Relaxed structures: SrGa2

In SrGa2, one Sr atom in 8 was replaced by Ca, Ba or La. All runs used one cell of 24 atoms, in which the atoms and the lattice relaxed.

Ca substituting for Sr in SrGa2 (P6/mmm), 1 in 8, relaxed in r2SCAN (VASP):
{"group": "P6/mmm", "cell": {"a": 8.591, "c": 9.539}, "sites": [["Ca", "1a", 0, 0, 0], ["Ga", "4h", "1/3", "2/3", 0.2486], ["Ga", "12o", 0.166, 0.332, 0.248], ["Sr", "1b", 0, 0, 0.5], ["Sr", "3f", 0, 0.5, 0], ["Sr", "3g", 0, 0.5, 0.5]]}

Ca substituting for Sr in SrGa2 (P6/mmm), 1 in 8, relaxed in PBE (GPAW):
{"group": "P6/mmm", "cell": {"a": 8.723, "c": 9.571}, "sites": [["Ca", "1a", 0, 0, 0], ["Ga", "4h", "1/3", "2/3", 0.2484], ["Ga", "12o", 0.166, 0.3321, 0.2474], ["Sr", "1b", 0, 0, 0.5], ["Sr", "3f", 0, 0.5, 0], ["Sr", "3g", 0, 0.5, 0.5]]}

Ba substituting for Sr in SrGa2 (P6/mmm), 1 in 8, relaxed in r2SCAN (VASP):
{"group": "P6/mmm", "cell": {"a": 8.632, "c": 9.722}, "sites": [["Ba", "1a", 0, 0, 0], ["Ga", "4h", "1/3", "2/3", 0.2533], ["Ga", "12o", 0.1674, 0.3349, 0.2528], ["Sr", "1b", 0, 0, 0.5], ["Sr", "3f", 0, 0.5, 0], ["Sr", "3g", 0, 0.5, 0.5]]}

Ba substituting for Sr in SrGa2 (P6/mmm), 1 in 8, relaxed in PBE (GPAW):
{"group": "P6/mmm", "cell": {"a": 8.77, "c": 9.739}, "sites": [["Ba", "1a", 0, 0, 0], ["Ga", "4h", "1/3", "2/3", 0.2533], ["Ga", "12o", 0.1674, 0.3347, 0.2525], ["Sr", "1b", 0, 0, 0.5], ["Sr", "3f", 0, 0.5, 0], ["Sr", "3g", 0, 0.5, 0.5]]}

La substituting for Sr in SrGa2 (P6/mmm), 1 in 8, relaxed in r2SCAN (VASP):
{"group": "P6/mmm", "cell": {"a": 8.607, "c": 9.513}, "sites": [["Ga", "4h", "1/3", "2/3", 0.2502], ["Ga", "12o", 0.1665, 0.333, 0.2449], ["La", "1a", 0, 0, 0], ["Sr", "1b", 0, 0, 0.5], ["Sr", "3f", 0, 0.5, 0], ["Sr", "3g", 0, 0.5, 0.5]]}

La substituting for Sr in SrGa2 (P6/mmm), 1 in 8, relaxed in PBE (GPAW):
{"group": "P6/mmm", "cell": {"a": 8.742, "c": 9.513}, "sites": [["Ga", "4h", "1/3", "2/3", 0.2504], ["Ga", "12o", 0.1663, 0.3327, 0.2442], ["La", "1a", 0, 0, 0], ["Sr", "1b", 0, 0, 0.5], ["Sr", "3f", 0, 0.5, 0], ["Sr", "3g", 0, 0.5, 0.5]]}
